BaSrAu4 (Immm)

The starting structure is a calculated one from the Alexandria database (agm005764427).

The geometry is from r2SCAN (our DFT code, 500 eV cutoff) under symmetry constraints. Values from PBEsol (our DFT code) and the machine-learned potential PET-OMat-S follow a separate relaxation.

Computing times, on virtual CPUs of a shared AMD EPYC server
Method | k-points | One run
r2SCAN (our DFT code) | 10×10×10 | 2.6 min on 1 CPU
r2SCAN (VASP) | 10×10×10 | not given
PBEsol (our DFT code) | 10×10×10 | 92 s on 1 CPU
r2SCAN+SOC (our DFT code) | 10×10×10 | 1.7 min on 4 CPUs
HSE06 (our DFT code) | 10×10×10 | 66 s on 16 CPUs
PET-OMat-S | n/a | under 1 s on 1 CPU
One run is the wall time to compute the 6-atom cell from scratch, at fixed geometry with those k-points, plus any analysis of its bands, orbitals and charges, which differs between methods.

The density of states is a broadened average over interpolated bands, and can be 20% or more from the value at the Fermi level itself.

The crystal is orthorhombic (Immm). Its primitive cell in extended XYZ format, in Å:
6
Lattice="-2.3794 4.0665 4.1769 2.3794 -4.0665 4.1769 2.3794 4.0665 -4.1769" pbc="T T T"
Sr 0 4.066 0
Ba 0 0 0
Au 0 1.955 2.795
Au 2.379 2.112 1.382
Au 2.379 2.112 -1.382
Au 0 1.955 5.559

Property | r2SCAN | PBEsol | PET-OMat-S
Formation energy (eV/atom) | −0.799 | −0.671 | −0.747
Volume per atom (Å³) | 26.94 | 25.87 | 27.97
Bulk modulus (GPa) | n/a | 56 | 45
Density of states at E_F (states/eV per atom) | 0.29 | 0.31 | n/a
Shear modulus (GPa) | n/a | 20 | 15
Debye temperature from elasticity (K) | n/a | 152 | 133
Highest phonon at Γ (cm⁻¹) | n/a | 126 | 116

It has no band gap in r2SCAN. It has none in HSE06 either.

At 0 K, PBEsol finds a vibration that is very soft or unstable.